Relaxed structures: SiGe

Hydrostatic pressure was applied to SiGe. The atoms and the lattice relaxed at each pressure.

SiGe (P63mc), at 1.5 GPa, relaxed in r2SCAN (VASP):
{"group": "P6_3mc", "cell": {"a": 3.881, "c": 6.415}, "sites": [["Ge", "2b", "1/3", "2/3", 0.0001], ["Si", "2b", "1/3", "2/3", 0.3741]]}

SiGe (P63mc), at 1.5 GPa, relaxed in PBEsol (Quantum ESPRESSO):
{"group": "P6_3mc", "cell": {"a": 3.877, "c": 6.402}, "sites": [["Ge", "2b", "1/3", "2/3", 0.0001], ["Si", "2b", "1/3", "2/3", 0.3741]]}

SiGe (P63mc), at 1.5 GPa, relaxed in LDA (GPAW):
{"group": "P6_3mc", "cell": {"a": 3.859, "c": 6.375}, "sites": [["Ge", "2b", "1/3", "2/3", 0.0001], ["Si", "2b", "1/3", "2/3", 0.3741]]}

SiGe (P63mc), at 3 GPa, relaxed in r2SCAN (VASP):
{"group": "P6_3mc", "cell": {"a": 3.86, "c": 6.382}, "sites": [["Ge", "2b", "1/3", "2/3", 0.0002], ["Si", "2b", "1/3", "2/3", 0.374]]}

SiGe (P63mc), at 3 GPa, relaxed in PBEsol (Quantum ESPRESSO):
{"group": "P6_3mc", "cell": {"a": 3.855, "c": 6.368}, "sites": [["Ge", "2b", "1/3", "2/3", 0.0001], ["Si", "2b", "1/3", "2/3", 0.3741]]}

SiGe (P63mc), at 3 GPa, relaxed in LDA (GPAW):
{"group": "P6_3mc", "cell": {"a": 3.839, "c": 6.343}, "sites": [["Ge", "2b", "1/3", "2/3", 0.0002], ["Si", "2b", "1/3", "2/3", 0.374]]}

SiGe (P63mc), at 6 GPa, relaxed in r2SCAN (VASP):
{"group": "P6_3mc", "cell": {"a": 3.823, "c": 6.323}, "sites": [["Ge", "2b", "1/3", "2/3", 0.0003], ["Si", "2b", "1/3", "2/3", 0.3739]]}

SiGe (P63mc), at 6 GPa, relaxed in PBEsol (Quantum ESPRESSO):
{"group": "P6_3mc", "cell": {"a": 3.816, "c": 6.308}, "sites": [["Ge", "2b", "1/3", "2/3", 0.0003], ["Si", "2b", "1/3", "2/3", 0.3739]]}

SiGe (P63mc), at 6 GPa, relaxed in LDA (GPAW):
{"group": "P6_3mc", "cell": {"a": 3.802, "c": 6.286}, "sites": [["Ge", "2b", "1/3", "2/3", 0.0003], ["Si", "2b", "1/3", "2/3", 0.3739]]}

SiGe (P63mc), at 6 GPa, relaxed in MS2 (GPAW):
{"group": "P6_3mc", "cell": {"a": 3.834, "c": 6.332}, "sites": [["Ge", "2b", "1/3", "2/3", 0.0002], ["Si", "2b", "1/3", "2/3", 0.374]]}
